Relaxed structures: InAl3P3Sb

A uniaxial stress strained InAl3P3Sb along [001]. Positive strain is tensile. Indices refer to the conventional cell of the ordered crystal (Pmm2). The atoms and the rest of the lattice relaxed, so that the only stress is the imposed one.

InAl3P3Sb (Pmm2), relaxed in rSCAN (VASP):
{"group": "Pmm2", "cell": {"a": 4.061, "b": 4.062, "c": 11.505}, "sites": [["Al", "1a", 0, 0, 0.9777], ["Al", "1d", 0.5, 0.5, 0.2629], ["Al", "1d", 0.5, 0.5, 0.7515], ["In", "1a", 0, 0, 0.5079], ["P", "1b", 0, 0.5, 0.3743], ["P", "1b", 0, 0.5, 0.8643], ["P", "1c", 0.5, 0, 0.641], ["Sb", "1c", 0.5, 0, 0.1204]]}

InAl3P3Sb (Pmm2), -1% uniaxial strain along [001], relaxed in r2SCAN (VASP):
{"group": "Pmm2", "cell": {"a": 4.077, "b": 4.079, "c": 11.399}, "sites": [["Al", "1a", 0, 0, 0.9774], ["Al", "1d", 0.5, 0.5, 0.263], ["Al", "1d", 0.5, 0.5, 0.7515], ["In", "1a", 0, 0, 0.5081], ["P", "1b", 0, 0.5, 0.3743], ["P", "1b", 0, 0.5, 0.8641], ["P", "1c", 0.5, 0, 0.6413], ["Sb", "1c", 0.5, 0, 0.1203]]}

InAl3P3Sb (Pmm2), -1% uniaxial strain along [001], relaxed in PBEsol (VASP):
{"group": "Pmm2", "cell": {"a": 4.073, "b": 4.074, "c": 11.361}, "sites": [["Al", "1a", 0, 0, 0.9771], ["Al", "1d", 0.5, 0.5, 0.2635], ["Al", "1d", 0.5, 0.5, 0.7512], ["In", "1a", 0, 0, 0.5082], ["P", "1b", 0, 0.5, 0.375], ["P", "1b", 0, 0.5, 0.8637], ["P", "1c", 0.5, 0, 0.6409], ["Sb", "1c", 0.5, 0, 0.1204]]}

InAl3P3Sb (Pmm2), -1% uniaxial strain along [001], relaxed in rSCAN (VASP):
{"group": "Pmm2", "cell": {"a": 4.075, "b": 4.077, "c": 11.387}, "sites": [["Al", "1a", 0, 0, 0.9774], ["Al", "1d", 0.5, 0.5, 0.263], ["Al", "1d", 0.5, 0.5, 0.7515], ["In", "1a", 0, 0, 0.508], ["P", "1b", 0, 0.5, 0.3744], ["P", "1b", 0, 0.5, 0.8641], ["P", "1c", 0.5, 0, 0.6412], ["Sb", "1c", 0.5, 0, 0.1204]]}

InAl3P3Sb (Pmm2), -1% uniaxial strain along [001], relaxed in rev-vdW-DF2 (CP2K):
{"group": "Pmm2", "cell": {"a": 4.104, "b": 4.106, "c": 11.458}, "sites": [["Al", "1a", 0, 0, 0.9776], ["Al", "1d", 0.5, 0.5, 0.2624], ["Al", "1d", 0.5, 0.5, 0.7517], ["In", "1a", 0, 0, 0.5082], ["P", "1b", 0, 0.5, 0.3735], ["P", "1b", 0, 0.5, 0.8642], ["P", "1c", 0.5, 0, 0.6422], ["Sb", "1c", 0.5, 0, 0.1202]]}

InAl3P3Sb (Pmm2), +1% uniaxial strain along [001], relaxed in r2SCAN (VASP):
{"group": "Pmm2", "cell": {"a": 4.051, "b": 4.052, "c": 11.63}, "sites": [["Al", "1a", 0, 0, 0.9781], ["Al", "1d", 0.5, 0.5, 0.2627], ["Al", "1d", 0.5, 0.5, 0.7515], ["In", "1a", 0, 0, 0.5078], ["P", "1b", 0, 0.5, 0.3742], ["P", "1b", 0, 0.5, 0.8646], ["P", "1c", 0.5, 0, 0.6408], ["Sb", "1c", 0.5, 0, 0.1204]]}

InAl3P3Sb (Pmm2), +1% uniaxial strain along [001], relaxed in PBEsol (VASP):
{"group": "Pmm2", "cell": {"a": 4.045, "b": 4.046, "c": 11.59}, "sites": [["Al", "1a", 0, 0, 0.9778], ["Al", "1d", 0.5, 0.5, 0.2632], ["Al", "1d", 0.5, 0.5, 0.7512], ["In", "1a", 0, 0, 0.5079], ["P", "1b", 0, 0.5, 0.3749], ["P", "1b", 0, 0.5, 0.8642], ["P", "1c", 0.5, 0, 0.6403], ["Sb", "1c", 0.5, 0, 0.1206]]}

InAl3P3Sb (Pmm2), +1% uniaxial strain along [001], relaxed in rSCAN (VASP):
{"group": "Pmm2", "cell": {"a": 4.049, "b": 4.05, "c": 11.617}, "sites": [["Al", "1a", 0, 0, 0.978], ["Al", "1d", 0.5, 0.5, 0.2627], ["Al", "1d", 0.5, 0.5, 0.7515], ["In", "1a", 0, 0, 0.5078], ["P", "1b", 0, 0.5, 0.3743], ["P", "1b", 0, 0.5, 0.8645], ["P", "1c", 0.5, 0, 0.6408], ["Sb", "1c", 0.5, 0, 0.1204]]}

InAl3P3Sb (Pmm2), +1% uniaxial strain along [001], relaxed in rev-vdW-DF2 (CP2K):
{"group": "Pmm2", "cell": {"a": 4.077, "b": 4.079, "c": 11.689}, "sites": [["Al", "1a", 0, 0, 0.9782], ["Al", "1d", 0.5, 0.5, 0.2621], ["Al", "1d", 0.5, 0.5, 0.7518], ["In", "1a", 0, 0, 0.5078], ["P", "1b", 0, 0.5, 0.3734], ["P", "1b", 0, 0.5, 0.8646], ["P", "1c", 0.5, 0, 0.6417], ["Sb", "1c", 0.5, 0, 0.1203]]}

InAl3P3Sb (Pmm2), +2% uniaxial strain along [001], relaxed in r2SCAN (VASP):
{"group": "Pmm2", "cell": {"a": 4.038, "b": 4.039, "c": 11.745}, "sites": [["Al", "1a", 0, 0, 0.9783], ["Al", "1d", 0.5, 0.5, 0.2625], ["Al", "1d", 0.5, 0.5, 0.7515], ["In", "1a", 0, 0, 0.5076], ["P", "1b", 0, 0.5, 0.3741], ["P", "1b", 0, 0.5, 0.8648], ["P", "1c", 0.5, 0, 0.6406], ["Sb", "1c", 0.5, 0, 0.1205]]}

InAl3P3Sb (Pmm2), +2% uniaxial strain along [001], relaxed in PBEsol (VASP):
{"group": "Pmm2", "cell": {"a": 4.032, "b": 4.033, "c": 11.705}, "sites": [["Al", "1a", 0, 0, 0.9781], ["Al", "1d", 0.5, 0.5, 0.2631], ["Al", "1d", 0.5, 0.5, 0.7512], ["In", "1a", 0, 0, 0.5077], ["P", "1b", 0, 0.5, 0.3749], ["P", "1b", 0, 0.5, 0.8644], ["P", "1c", 0.5, 0, 0.6401], ["Sb", "1c", 0.5, 0, 0.1206]]}

InAl3P3Sb (Pmm2), +2% uniaxial strain along [001], relaxed in rSCAN (VASP):
{"group": "Pmm2", "cell": {"a": 4.036, "b": 4.037, "c": 11.732}, "sites": [["Al", "1a", 0, 0, 0.9782], ["Al", "1d", 0.5, 0.5, 0.2626], ["Al", "1d", 0.5, 0.5, 0.7515], ["In", "1a", 0, 0, 0.5078], ["P", "1b", 0, 0.5, 0.3742], ["P", "1b", 0, 0.5, 0.8646], ["P", "1c", 0.5, 0, 0.6406], ["Sb", "1c", 0.5, 0, 0.1204]]}

InAl3P3Sb (Pmm2), +2% uniaxial strain along [001], relaxed in rev-vdW-DF2 (CP2K):
{"group": "Pmm2", "cell": {"a": 4.065, "b": 4.066, "c": 11.805}, "sites": [["Al", "1a", 0, 0, 0.9785], ["Al", "1d", 0.5, 0.5, 0.262], ["Al", "1d", 0.5, 0.5, 0.7518], ["In", "1a", 0, 0, 0.5077], ["P", "1b", 0, 0.5, 0.3733], ["P", "1b", 0, 0.5, 0.8649], ["P", "1c", 0.5, 0, 0.6415], ["Sb", "1c", 0.5, 0, 0.1203]]}

InAl3P3Sb (Pmm2), +2% uniaxial strain along [001], other dimensions held, relaxed in r2SCAN (VASP):
{"group": "Pmm2", "cell": {"a": 4.063, "b": 4.065, "c": 11.745}, "sites": [["Al", "1a", 0, 0, 0.9784], ["Al", "1d", 0.5, 0.5, 0.2625], ["Al", "1d", 0.5, 0.5, 0.7515], ["In", "1a", 0, 0, 0.5076], ["P", "1b", 0, 0.5, 0.3742], ["P", "1b", 0, 0.5, 0.8647], ["P", "1c", 0.5, 0, 0.6406], ["Sb", "1c", 0.5, 0, 0.1205]]}

InAl3P3Sb (Pmm2), +2% uniaxial strain along [001], other dimensions held, relaxed in PBEsol (VASP):
{"group": "Pmm2", "cell": {"a": 4.06, "b": 4.06, "c": 11.705}, "sites": [["Al", "1a", 0, 0, 0.9781], ["Al", "1d", 0.5, 0.5, 0.263], ["Al", "1d", 0.5, 0.5, 0.7511], ["In", "1a", 0, 0, 0.5078], ["P", "1b", 0, 0.5, 0.3749], ["P", "1b", 0, 0.5, 0.8644], ["P", "1c", 0.5, 0, 0.6401], ["Sb", "1c", 0.5, 0, 0.1206]]}

InAl3P3Sb (Pmm2), +2% uniaxial strain along [001], other dimensions held, relaxed in rSCAN (VASP):
{"group": "Pmm2", "cell": {"a": 4.062, "b": 4.063, "c": 11.732}, "sites": [["Al", "1a", 0, 0, 0.9782], ["Al", "1d", 0.5, 0.5, 0.2626], ["Al", "1d", 0.5, 0.5, 0.7514], ["In", "1a", 0, 0, 0.5078], ["P", "1b", 0, 0.5, 0.3743], ["P", "1b", 0, 0.5, 0.8646], ["P", "1c", 0.5, 0, 0.6407], ["Sb", "1c", 0.5, 0, 0.1204]]}

InAl3P3Sb (Pmm2), +2% uniaxial strain along [001], other dimensions held, relaxed in rev-vdW-DF2 (CP2K):
{"group": "Pmm2", "cell": {"a": 4.091, "b": 4.093, "c": 11.805}, "sites": [["Al", "1a", 0, 0, 0.0215], ["Al", "1d", 0.5, 0.5, 0.2482], ["Al", "1d", 0.5, 0.5, 0.738], ["In", "1a", 0, 0, 0.4922], ["P", "1b", 0, 0.5, 0.3585], ["P", "1c", 0.5, 0, 0.1352], ["P", "1c", 0.5, 0, 0.6266], ["Sb", "1b", 0, 0.5, 0.8797]]}
